Relaxed structures: Ca3NBi

In Ca3NBi, a fraction x of the Ca atoms was replaced by Sr. Every composition used one cell of 10 atoms with 6 of these sites, and the atoms and the lattice relaxed.

Ca3NBi (Pm-3m), relaxed in LDA (GPAW):
{"group": "Pm-3m", "cell": {"a": 4.789}, "sites": [["Bi", "1a", 0, 0, 0], ["Ca", "3c", 0, 0.5, 0.5], ["N", "1b", 0.5, 0.5, 0.5]]}

SrCa2NBi (P4/mmm), relaxed in PBEsol (VASP):
{"group": "P4/mmm", "cell": {"a": 4.884, "c": 5.141}, "sites": [["Bi", "1a", 0, 0, 0], ["Ca", "2e", 0, 0.5, 0.5], ["N", "1d", 0.5, 0.5, 0.5], ["Sr", "1c", 0.5, 0.5, 0]]}

Sr2CaNBi (P4/mmm), relaxed in LDA (GPAW):
{"group": "P4/mmm", "cell": {"a": 5.116, "c": 4.822}, "sites": [["Bi", "1a", 0, 0, 0], ["Ca", "1c", 0.5, 0.5, 0], ["N", "1d", 0.5, 0.5, 0.5], ["Sr", "2e", 0, 0.5, 0.5]]}
